Relaxed structures: CdPtF6

In CdPtF6, one Cd atom in 4 was replaced by Ga or In. All runs used one cell of 32 atoms, in which the atoms and the lattice relaxed.

Ga substituting for Cd in CdPtF6 (R-3), 1 in 4, spin-polarized, relaxed in PBE (Quantum ESPRESSO):
32
Lattice="-0.0537 6.0684 4.7832 -5.1827 -3.0526 4.8651 5.3165 -3.1919 4.9235" pbc="T T T"
F 1.835 0.11 3.648
F -1.043 1.491 3.616
F -0.691 -1.758 3.7
F -1.606 -3.175 5.902
F 3.521 0.008 5.851
F -1.818 2.975 5.878
F 0.732 4.694 5.946
F -4.34 -1.675 5.974
F 1.051 1.227 6.04
F 3.731 -3.134 6.072
F 0.672 -1.686 6.129
F -1.457 0.091 6.279
Ga 0.04 -0.088 7.278
F 1.538 -0.267 8.278
F -0.592 1.51 8.427
F -0.971 -1.404 8.516
F -3.651 2.958 8.484
F -0.652 -4.87 8.611
F 4.42 1.498 8.582
F 1.898 -3.152 8.679
F -3.441 -0.185 8.706
F 1.686 2.999 8.655
Pt 2.698 -1.684 9.74
Pt -2.551 -1.614 9.711
Pt 0.013 2.946 9.67
F 1.124 -1.667 10.94
F -1.754 -0.287 10.909
F 0.771 1.582 10.857
Cd -2.578 1.42 12.102
Cd 2.671 1.35 12.132
Cd 0.107 -3.21 12.173
Pt 0.08 -0.176 14.564

In substituting for Cd in CdPtF6 (R-3), 1 in 4, spin-polarized, relaxed in PBE (Quantum ESPRESSO):
{"group": "R-3", "cell": {"a": 10.728, "c": 14.645}, "sites": [["Cd", "9d", 0, 0.5, 0.5], ["F", "18f", 0.0021, 0.1501, 0.9218], ["F", "18f", 0.0073, 0.657, 0.9257], ["F", "18f", 0.0171, 0.1874, 0.2532], ["F", "18f", 0.0244, 0.8504, 0.4167], ["In", "3b", 0, 0, 0.5], ["Pt", "3a", 0, 0, 0], ["Pt", "9e", 0, 0.5, 0]]}
